Relaxed structures: VPt9Pd2

In VPt9Pd2, one Pt atom in 36 (site 4 of 4) was replaced by Ni or Au. All runs used one cell of 48 atoms, in which the atoms and the lattice relaxed.

VPt9Pd2 (P4/mmm), relaxed in r2SCAN:
{"group": "P4/mmm", "cell": {"a": 3.912, "c": 11.737}, "sites": [["Pd", "2g", 0, 0, 0.3312], ["Pt", "1c", 0.5, 0.5, 0], ["Pt", "2e", 0, 0.5, 0.5], ["Pt", "2h", 0.5, 0.5, 0.3295], ["Pt", "4i", 0, 0.5, 0.1586], ["V", "1a", 0, 0, 0]]}

VPt9Pd2 (P4/mmm), relaxed in r2SCAN+rVV10:
{"group": "P4/mmm", "cell": {"a": 3.897, "c": 11.694}, "sites": [["Pd", "2g", 0, 0, 0.3312], ["Pt", "1c", 0.5, 0.5, 0], ["Pt", "2e", 0, 0.5, 0.5], ["Pt", "2h", 0.5, 0.5, 0.3297], ["Pt", "4i", 0, 0.5, 0.1589], ["V", "1a", 0, 0, 0]]}

Ni substituting for Pt (site 4 of 4) in VPt9Pd2 (P4/mmm), 1 in 36, relaxed in r2SCAN:
48
Lattice="0 7.8133 0 -7.8059 0 0 3.9029 3.9067 11.714" pbc="T T T"
V 0 0.026 0.028
Pt -5.933 1.953 0.026
Pt -1.873 1.953 0.026
V -3.903 3.921 0.014
V 0 3.881 0.028
Pt -5.83 5.86 0.018
Pt -1.976 5.86 0.018
V -3.903 7.799 0.014
Pt -3.903 1.953 1.819
Ni 0 1.953 1.848
Pt -5.897 3.88 1.86
Pt -1.909 3.88 1.86
Pt -3.903 5.86 1.877
Pt 0 5.86 1.859
Pt -5.897 7.84 1.86
Pt -1.909 7.84 1.86
Pt -5.878 1.953 3.824
Pt -1.928 1.953 3.824
Pd -3.903 3.888 3.864
Pd 0 3.881 3.857
Pt -5.853 5.86 3.852
Pt -1.953 5.86 3.852
Pd -3.903 7.832 3.864
Pd 0 7.839 3.857
Pt -5.854 3.9 5.844
Pt -1.951 3.9 5.844
Pt -3.903 5.86 5.847
Pt 0 5.86 5.842
Pt -5.854 7.82 5.844
Pt -1.951 7.82 5.844
Pt 0 1.953 5.852
Pt -3.903 9.767 5.861
Pd -3.903 3.899 7.838
Pd 0 3.915 7.83
Pd -3.903 7.821 7.838
Pd 0 7.805 7.83
Pt -1.955 5.86 7.85
Pt 1.955 5.86 7.85
Pt -1.951 9.767 7.86
Pt 1.951 9.767 7.86
Pt -3.903 5.86 9.835
Pt 0 9.767 9.847
Pt -1.944 3.911 9.87
Pt 1.944 3.911 9.87
Pt 0 5.86 9.884
Pt -1.944 7.809 9.87
Pt 1.944 7.809 9.87
Pt -3.903 9.767 9.886

Ni substituting for Pt (site 4 of 4) in VPt9Pd2 (P4/mmm), 1 in 36, relaxed in PBEsol:
48
Lattice="0 7.7593 0 -7.7534 0 0 3.8767 3.8796 11.663" pbc="T T T"
V 0 0.023 0.026
Pt -5.877 1.94 0.025
Pt -1.877 1.94 0.025
V -3.877 3.889 0.011
V 0 3.857 0.026
Pt -5.797 5.819 0.016
Pt -1.957 5.819 0.016
V -3.877 7.75 0.011
Pt -3.877 1.94 1.831
Ni 0 1.94 1.846
Pt -5.853 3.854 1.86
Pt -1.9 3.854 1.86
Pt -3.877 5.819 1.873
Pt 0 5.819 1.86
Pt -5.853 7.785 1.86
Pt -1.9 7.785 1.86
Pt -5.835 1.94 3.817
Pt -1.918 1.94 3.817
Pd 0 3.854 3.845
Pt -5.816 5.819 3.841
Pt -1.937 5.819 3.841
Pd 0 7.785 3.845
Pd -3.877 3.866 3.855
Pd -3.877 7.773 3.855
Pt -3.877 1.94 5.833
Pt 0 1.94 5.826
Pt -5.816 3.875 5.82
Pt -1.938 3.875 5.82
Pt -3.877 5.819 5.824
Pt 0 5.819 5.818
Pt -5.816 7.764 5.82
Pt -1.938 7.764 5.82
Pd -3.877 3.875 7.798
Pd 0 3.885 7.792
Pt -1.94 5.819 7.812
Pt 1.94 5.819 7.812
Pd -3.877 7.764 7.798
Pd 0 7.754 7.792
Pt -1.939 9.699 7.819
Pt 1.939 9.699 7.819
Pt -1.933 3.884 9.817
Pt 1.933 3.884 9.817
Pt -3.877 5.819 9.793
Pt 0 5.819 9.825
Pt -1.933 7.755 9.817
Pt 1.933 7.755 9.817
Pt -3.877 9.699 9.829
Pt 0 9.699 9.799

Ni substituting for Pt (site 4 of 4) in VPt9Pd2 (P4/mmm), 1 in 36, relaxed in r2SCAN+rVV10:
48
Lattice="0 7.7832 0 -7.7738 0 0 3.8869 3.8916 11.6709" pbc="T T T"
V 0 0.024 0.027
Pt -5.904 1.946 0.026
Pt -1.87 1.946 0.026
V -3.887 3.903 0.014
V 0 3.868 0.027
Pt -5.809 5.837 0.017
Pt -1.965 5.837 0.017
V -3.887 7.771 0.014
Pt -3.887 1.946 1.82
Ni 0 1.946 1.845
Pt -5.872 3.865 1.857
Pt -1.902 3.865 1.857
Pt -3.887 5.837 1.872
Pt 0 5.837 1.856
Pt -5.872 7.81 1.857
Pt -1.902 7.81 1.857
Pt -5.854 1.946 3.813
Pt -1.92 1.946 3.813
Pd 0 3.866 3.843
Pt -5.83 5.837 3.84
Pt -1.944 5.837 3.84
Pd 0 7.809 3.843
Pd -3.887 3.874 3.851
Pd -3.887 7.801 3.851
Pt 0 1.946 5.831
Pt -5.831 3.886 5.823
Pt -1.943 3.886 5.823
Pt -3.887 5.837 5.826
Pt 0 5.837 5.821
Pt -5.831 7.789 5.823
Pt -1.943 7.789 5.823
Pt -3.887 9.729 5.838
Pd -3.887 3.885 7.808
Pd 0 3.899 7.802
Pt -1.946 5.837 7.819
Pt 1.946 5.837 7.819
Pd -3.887 7.79 7.808
Pd 0 7.776 7.802
Pt -1.943 9.729 7.829
Pt 1.943 9.729 7.829
Pt -1.937 3.896 9.83
Pt 1.937 3.896 9.83
Pt -3.887 5.837 9.798
Pt 0 5.837 9.842
Pt -1.937 7.779 9.83
Pt 1.937 7.779 9.83
Pt -3.887 9.729 9.844
Pt 0 9.729 9.808

Au substituting for Pt (site 4 of 4) in VPt9Pd2 (P4/mmm), 1 in 36, spin-polarized, relaxed in r2SCAN:
48
Lattice="0 7.8231 0 -7.8258 0 0 3.9129 3.9115 11.8051" pbc="T T T"
Pt -3.913 1.956 1.892
Au 0 1.956 1.935
Pt -5.854 3.921 1.893
Pt -1.972 3.921 1.893
Pt -3.913 5.867 1.886
Pt 0 5.867 1.893
Pt -5.854 7.814 1.893
Pt -1.972 7.814 1.893
Pt -5.837 1.956 3.918
Pt -1.989 1.956 3.918
Pd -3.913 3.918 3.929
Pd 0 3.913 3.93
Pt -5.87 5.867 3.892
Pt -1.956 5.867 3.892
Pd -3.913 7.817 3.929
Pd 0 7.821 3.93
Pt 0 1.956 5.897
Pt -5.868 3.916 5.904
Pt -1.958 3.916 5.904
Pt -3.913 5.867 5.909
Pt 0 5.867 5.903
Pt -5.868 7.818 5.904
Pt -1.958 7.818 5.904
Pt -3.913 9.779 5.93
Pd -3.913 3.915 7.89
Pd 0 3.908 7.874
Pt -1.958 5.867 7.909
Pt 1.958 5.867 7.909
Pd -3.913 7.819 7.89
Pd 0 7.826 7.874
Pt -1.956 9.779 7.908
Pt 1.956 9.779 7.908
Pt -1.951 3.914 9.911
Pt 1.951 3.914 9.911
Pt -3.913 5.867 9.924
Pt 0 5.867 9.886
Pt -1.951 7.821 9.911
Pt 1.951 7.821 9.911
Pt -3.913 9.779 9.906
Pt 0 9.779 9.905
V 0 3.916 11.803
Pt -1.943 5.867 11.798
Pt 1.943 5.867 11.798
V 0 7.819 11.803
V -3.913 7.858 11.771
Pt -1.953 9.779 11.801
Pt 1.953 9.779 11.801
V -3.913 11.7 11.771

Au substituting for Pt (site 4 of 4) in VPt9Pd2 (P4/mmm), 1 in 36, spin-polarized, relaxed in PBEsol:
48
Lattice="0 7.779 0 -7.7819 0 0 3.891 3.8895 11.6928" pbc="T T T"
V -3.891 0.012 0.001
V -3.891 3.878 0.001
Pt -3.891 1.945 1.867
Au 0 1.945 1.906
Pt -5.826 3.899 1.863
Pt -1.956 3.899 1.863
Pt -3.891 5.834 1.852
Pt 0 5.834 1.867
Pt -5.826 7.77 1.863
Pt -1.956 7.77 1.863
Pt -5.807 1.945 3.879
Pt -1.975 1.945 3.879
Pd -3.891 3.897 3.882
Pd 0 3.892 3.888
Pt -5.836 5.834 3.856
Pt -1.946 5.834 3.856
Pd -3.891 7.772 3.882
Pd 0 7.776 3.888
Pt 0 1.945 5.841
Pt -5.835 3.894 5.848
Pt -1.947 3.894 5.848
Pt 0 5.834 5.847
Pt -5.835 7.775 5.848
Pt -1.947 7.775 5.848
Pt -3.891 5.834 5.851
Pt -3.891 9.724 5.87
Pd -3.891 3.894 7.821
Pd 0 3.888 7.808
Pt -1.947 5.834 7.834
Pt 1.947 5.834 7.834
Pd -3.891 7.774 7.821
Pd 0 7.781 7.808
Pt -1.944 9.724 7.832
Pt 1.944 9.724 7.832
Pt -1.942 3.892 9.828
Pt 1.942 3.892 9.828
Pt -3.891 5.834 9.845
Pt 0 5.834 9.807
Pt -1.942 7.777 9.828
Pt 1.942 7.777 9.828
Pt -3.891 9.724 9.821
Pt 0 9.724 9.825
Pt -1.927 5.834 11.684
Pt 1.927 5.834 11.684
V -3.891 7.825 11.655
Pt -1.95 9.724 11.69
Pt 1.95 9.724 11.69
V -3.891 11.623 11.655

Au substituting for Pt (site 4 of 4) in VPt9Pd2 (P4/mmm), 1 in 36, spin-polarized, relaxed in r2SCAN+rVV10:
48
Lattice="0 7.7898 0 -7.7952 0 0 3.8976 3.8949 11.7592" pbc="T T T"
Pt -3.898 1.947 1.888
Au 0 1.947 1.926
Pt -5.832 3.904 1.887
Pt -1.964 3.904 1.887
Pt -3.898 5.842 1.88
Pt 0 5.842 1.888
Pt -5.832 7.781 1.887
Pt -1.964 7.781 1.887
Pt -5.816 1.947 3.902
Pt -1.979 1.947 3.902
Pd -3.898 3.902 3.913
Pd 0 3.896 3.913
Pt -5.847 5.842 3.879
Pt -1.948 5.842 3.879
Pd -3.898 7.783 3.913
Pd 0 7.789 3.913
Pt 0 1.947 5.874
Pt -5.845 3.899 5.881
Pt -1.95 3.899 5.881
Pt -3.898 5.842 5.886
Pt 0 5.842 5.88
Pt -5.845 7.786 5.881
Pt -1.95 7.786 5.881
Pt -3.898 9.737 5.906
Pd 0 3.892 7.844
Pd 0 7.793 7.844
Pd -3.898 3.899 7.86
Pt -1.95 5.842 7.877
Pt 1.95 5.842 7.877
Pd -3.898 7.786 7.86
Pt -1.948 9.737 7.876
Pt 1.948 9.737 7.876
Pt 0 5.842 9.846
Pt -1.944 3.897 9.871
Pt 1.944 3.897 9.871
Pt -3.898 5.842 9.885
Pt -1.944 7.788 9.871
Pt 1.944 7.788 9.871
Pt -3.898 9.737 9.866
Pt 0 9.737 9.865
V -3.898 7.824 11.727
V -3.898 11.651 11.727
V 0 3.9 11.756
Pt -1.933 5.842 11.752
Pt 1.933 5.842 11.752
V 0 7.785 11.756
Pt -1.946 9.737 11.755
Pt 1.946 9.737 11.755
